Monoclinic TaNb3Ni2Si4 from first principles

TaNb3Ni2Si4 was modelled from Nb2NiSi2 (Immm) by replacing 25% of the Nb by Ta in an ordered pattern.

Structure relaxed by r2SCAN in our DFT code. Also run on that structure: RPA@r2SCAN (VASP). Relaxed separately: PBEsol (our DFT code) and the machine-learned potential MACE-MPA-0.

Computing times, on virtual CPUs of a shared AMD EPYC server
Method | k-points | One run
r2SCAN (our DFT code) | 7×7×7 | 2.4 min on 1 CPU
PBEsol (our DFT code) | 7×7×7 | 95 s on 1 CPU
r2SCAN+rVV10 (our DFT code) | 7×7×7 | 1.9 min on 1 CPU
RPA@r2SCAN (VASP) | n/a | not given
MACE-MPA-0 | n/a | under 1 s on 1 CPU
One run is the wall time to compute the 10-atom cell from scratch, at fixed geometry with those k-points, plus any analysis of its bands, orbitals and charges, which differs between methods. The RPA's time for a cell covers about twenty starts of its program, on the primitive cell and several k-meshes, which count as one run.

The properties listed below are for a state with no moment on Ni. The RPA's numerical error is about 5 meV per atom in a crystal with a clear gap and 15 in one without, or at times three times that, so it doesn't resolve smaller differences. Its formation energies count from magnetic elements whose own energies can be 0.1 to 0.2 eV per atom off. The density of states is a broadened average over interpolated bands, and can be 20% or more from the value at the Fermi level itself.

The crystal is monoclinic (Cm). Its primitive cell in POSCAR format:
TaNb3Ni2Si4
1.0
1.813 -2.5161 -3.859
-1.813 -2.5161 3.859
-5.4375 -2.5161 -3.8582
Si Ni Ta Nb
4 2 1 3
Direct
0.7361 0.7357 0.0001
0.2359 0.7361 0.5
0.2642 0.2638 0.0001
0.7639 0.2641 0.5
0.2497 0 0.7503
0.75 0.0005 0.2494
0.8503 0.2996 0.8502
0.3499 0.2998 0.3503
0.6492 0.7001 0.6507
0.1508 0.7003 0.1489

Property | r2SCAN | PBEsol | RPA@r2SCAN | MACE-MPA-0
Formation energy (eV/atom) | −0.751 | −0.779 | −0.667 | −0.692
Volume per atom (Å³) | 14.08 | 13.94 | n/a | 14.13
Bulk modulus (GPa) | 220 | 219 | n/a | 221
Density of states within 0.4 eV of E_F (states/eV per atom) | 0.30 | 0.34 | n/a | n/a
Shear modulus (GPa) | 138 | 135 | n/a | 128
Debye temperature from elasticity (K) | 563 | 557 | n/a | 545

It has no band gap in r2SCAN.

At 0 K, PBEsol finds no imaginary vibration at the zone centre. In RPA@r2SCAN (VASP), at the r2SCAN geometry, this crystal's energy of mixing from Nb2NiSi2 and Ta2NiSi2 in the Immm structure is −0.7 meV/atom. Between two structures, the frozen 4f shell of Ta can add up to 5 meV per atom for each 1% by which their volumes differ.